Crystal record: CdSn2ZnO4 (I4mm)

CdSn2ZnO4 was derived from MgSn2ZnO4 (I4mm; itself made from SnO by substitution) by replacing Mg by Cd.

How was it computed?
The geometry is from PBE+D3(BJ) (VASP, 520 eV cutoff) under symmetry constraints. Single-point runs followed with the hybrid HSE06@PBE (GPAW) and r2SCAN+rVV10 (VASP).

Computing times, on virtual CPUs of a shared server
Method | k-points | One run
PBE+D3(BJ) (VASP) | 9×9×9 | not given
r2SCAN+rVV10 (VASP) | 9×9×9 | not given
HSE06@PBE (GPAW) | 5×5×5 | 8.8 min on 8 CPUs
One run is the wall time to compute the 8-atom cell from scratch, at fixed geometry with those k-points, plus any analysis of its bands, orbitals and charges, which differs between methods.

A machine-learned potential finds that this structure, once disturbed, distorts and gains at least 153 meV per atom. The HSE06@PBE k-mesh misses a band edge, which was reached by a step of 0.36 eV along the PBE+D3(BJ) bands.

Where are the atoms?
Tetragonal, I4mm (No. 107), with a = 5.550 Å, c = 8.838 Å
O 8c (0.254, 0.254, 0.257)
Cd 2a (0, 0, 0.377)
Zn 2a (0, 0, 0.817)
Sn 4b (0, 1/2, 0.139)

Zn has 4 O at 2.00 Å; Cd has 4 O at 2.26 Å; Sn has 4 O at 2.22 Å.

What does the calculation predict?
Property | Method and value
Band gap (eV) | PBE+D3(BJ) gives 0.80, HSE06@PBE gives 1.50, r2SCAN+rVV10 gives 0.99
Formation energy (eV/atom) | PBE+D3(BJ) gives −1.100
Volume per atom (Å³) | PBE+D3(BJ) gives 17.02
Harmonic-mean electron mass (m_e) | PBE+D3(BJ) gives 0.495

In PBE+D3(BJ) the gap is nearly direct; the valence edge is mainly O p and Sn s.